Relaxed structures: HoAs

Biaxial strain was applied to HoAs in the (110) plane. Positive strain is tensile. The atoms and the rest of the lattice relaxed, so that the only stress is the imposed one.

HoAs (Fm-3m), -3% biaxial strain in the (110) plane, spin-polarized, not the ground state, relaxed in PBEsol (VASP) (doubtful: the cells may be in different spin or electronic states, so their differences needn't come from the stated change):
{"group": "Immm", "cell": {"a": 3.927, "b": 4.131, "c": 5.554}, "sites": [["As", "2c", 0, 0, 0.5], ["Ho", "2a", 0, 0, 0]]}

HoAs (Fm-3m), -1.5% biaxial strain in the (110) plane, spin-polarized, not the ground state, relaxed in PBEsol (VASP):
{"group": "Immm", "cell": {"a": 3.988, "b": 4.09, "c": 5.64}, "sites": [["As", "2c", 0, 0, 0.5], ["Ho", "2a", 0, 0, 0]]}

HoAs (Fm-3m), +1.5% biaxial strain in the (110) plane, spin-polarized, not the ground state, relaxed in PBEsol (VASP) (doubtful: the cells may be in different spin or electronic states, so their differences needn't come from the stated change):
{"group": "Immm", "cell": {"a": 4.029, "b": 4.109, "c": 5.811}, "sites": [["As", "2c", 0, 0, 0.5], ["Ho", "2a", 0, 0, 0]]}

HoAs (Fm-3m), +3% biaxial strain in the (110) plane, spin-polarized, not the ground state, relaxed in PBEsol (VASP) (doubtful: the cells may be in different spin or electronic states, so their differences needn't come from the stated change):
{"group": "Immm", "cell": {"a": 3.983, "b": 4.17, "c": 5.897}, "sites": [["As", "2c", 0, 0, 0.5], ["Ho", "2a", 0, 0, 0]]}

HoAs (Fm-3m), +3% biaxial strain in the (110) plane, other dimensions held, spin-polarized, not the ground state, relaxed in PBEsol (VASP) (doubtful: the cells may be in different spin or electronic states, so their differences needn't come from the stated change):
{"group": "Immm", "cell": {"a": 4.049, "b": 4.17, "c": 5.897}, "sites": [["As", "2c", 0, 0, 0.5], ["Ho", "2a", 0, 0, 0]]}
